Sr6Cr5O15 (C2)

The starting structure is that of Sr6Rh5O15 (R32), with Rh replaced by Cr.

VASP relaxed the atoms and the lattice in PBE+U, with PBE PAW potentials (O, Cr_pv, Sr_sv), a 520 eV cutoff, Gaussian smearing of 0.05 eV, U = 3.7 eV on Cr d and 3×3×3 k-points along the computed cell's own vectors. r2SCAN was run once at that geometry, with no U, from the same starting spins. Its potential for Cr has the 3p shell in the core. The spins are collinear and spin–orbit coupling is left out, so no moment has an orbital part. An atom's moment is the part within a sphere round it, so the atoms' moments needn't add up to the cell's. In a test, such moments on V to Ni lay typically 0.2 to 0.4 μB from measured ordered moments. In a test, a search of spin orders like the one below ended with antiparallel spins for three in four known antiferromagnets, and with parallel ones for seven in eight ferromagnets.

Computing times, on virtual CPUs of a shared server
Method | k-points | Work | Runs | Total CPU time
PBE+U (VASP) | 3×3×3 | 1 cell of 26 atoms, relaxed | 18 | 11 h
r2SCAN (VASP) | 3×3×3 | 1 cell of 26 atoms, fixed geometry | 1 | 1.7 h
A total includes any relaxation, mostly from another method's geometry, and further runs for band edges, spin states, other properties or references, whose cells and meshes can differ.

The PBE+U formation energy is against the pure elements, each relaxed by the same method but with no U on Cr. It includes the fitted corrections of Wang et al. (2021) that the Materials Project uses: −0.687 eV for each O and −1.999 eV for each Cr. In a test on known compounds, such values lay typically 0.05 eV per atom from measured enthalpies, and over 0.18 in one case of ten. It doesn't show whether the crystal is stable against other compounds.

The crystal is monoclinic (C2). Its 26-atom cell in extended XYZ format, in Å:
26
Lattice="4.9069 2.8178 4.2614 -4.9069 2.8178 4.2614 0 -5.6494 4.2706" pbc="T T T"
O 1.023 1.066 5.033
O -1.436 0.361 5.071
O 0.416 -1.375 5.111
O 1.023 -1.084 7.747
O 0.416 1.357 7.669
O -1.436 -0.379 7.709
O 3.37 -2.834 8.525
O 0.763 4.297 8.515
O 0.763 -4.314 4.265
O -0.881 -1.272 2.569
O 1.556 -0.139 2.54
O 1.556 0.121 10.24
O -0.642 -1.43 10.231
O -0.881 1.254 10.211
O -0.642 1.412 2.549
Cr 0.001 -0.013 11.494
Cr 0.001 -0.005 1.286
Cr 0.019 -0.045 8.992
Cr 0.019 0.027 3.788
Cr -0.073 -0.009 6.39
Sr -1.542 2.98 8.517
Sr 3.365 -0.18 8.525
Sr -1.845 -2.834 8.525
Sr 1.738 2.984 6.37
Sr 1.738 -3.001 6.41
Sr -3.497 -0.009 6.39

Spin moments in μB, in the same order of atoms:
PBE+U: −0.04 −0.05 −0.07 −0.04 −0.07 −0.05 −0.02 −0.02 −0.02 −0.03 −0.02 −0.02 −0.02 −0.03 −0.02 2.77 2.77 2.24 2.23 2.19 0.00 0.00 0.00 0.00 0.00 0.00
r2SCAN: 0.01 −0.02 −0.05 0.00 −0.05 −0.02 0.00 0.00 0.00 0.00 0.00 0.00 0.00 0.00 0.00 2.53 2.53 2.27 2.27 2.09 0.00 0.00 0.00 0.00 0.00 0.00

Net spin moment of the 26-atom cell: PBE+U gives 12.00 μB, r2SCAN gives 12.00 μB
Formation energy: PBE+U gives −2.686 eV/atom
Volume: PBE+U gives 13.63 Å³ per atom

In PBE+U the state given has parallel spins, and a gap at the computed k-points. Its spins started with sizes of 4 μB on Cr. The crystal was first relaxed from a start with parallel spins, and two other patterns of signs were then tried at that geometry. The first state was taken further. The nearest other had antiparallel spins that don't cancel, with a net moment of 7.96 μB for this cell, and lay 27 meV per atom of Cr above it. An order that wasn't tried may lie lower. While the symmetry was kept, the lowest of these states had partly filled d levels and no gap. So it was relaxed again with no symmetry, which lets the d orbitals fill otherwise. That lowered it by 11 meV per atom, and gave the structure and values here. The orders weren't compared again. Any distortions of under 0.02 Å were then averaged out. The crystal started in the space group R32 and ended in C2. That change may belong to this one state at 0 K, and need not be seen in a sample.